Computed properties of Pt3TeSe5 (R3)

Pt3TeSe5 was derived from PtSe2 (P-3m1) by replacing 16.7% of the Se by Te in an ordered pattern.

Structure relaxed by PBE+D3(BJ) in the program VASP.

Computing times, on virtual CPUs of a shared server
Method | k-points | One run
PBE+D3(BJ) (VASP) | 6×6×6 | 2.3 min on 1 CPU
One run is the wall time to compute the 9-atom cell from scratch, at fixed geometry with those k-points, plus any analysis of its bands, orbitals and charges, which differs between methods.

The density of states is a broadened average over interpolated bands, and can be 20% or more from the value at the Fermi level itself. The orbitals' densities at the program's own Fermi level add up to more than the PBE+D3(BJ) density of states. Two such values in three are over 10% too low, and some by half.

The crystal is trigonal (R3). Its primitive cell in JSON:
{"lattice_angstrom": [[1.9101, 3.3084, -4.8769], [1.9101, -3.3084, -4.8769], [-3.8202, 0.0, -4.8769]], "species": ["Te", "Se", "Se", "Se", "Se", "Se", "Pt", "Pt", "Pt"], "fractional": [[0.0948, 0.7614, 0.4281], [0.4201, 0.0867, 0.7534], [0.7518, 0.4185, 0.0852], [0.2402, 0.5769, 0.9192], [0.5859, 0.9069, 0.2436], [0.9103, 0.2526, 0.5736], [0.0001, 0.0039, 0.9929], [0.3373, 0.3262, 0.3334], [0.6596, 0.6668, 0.6706]]}

Method | Formation energy (eV/atom) | Volume per atom (Å³) | Density of states within 0.4 eV of E_F (states/eV per atom)
PBE+D3(BJ) | −0.375 | 20.55 | 0.28

It has no band gap in PBE+D3(BJ), and the states at the Fermi level are mainly Se p and Pt d.

Its PBE+D3(BJ) energy of mixing from PtSe2 and PtTe2 in the P-3m1 structure is +8 meV/atom.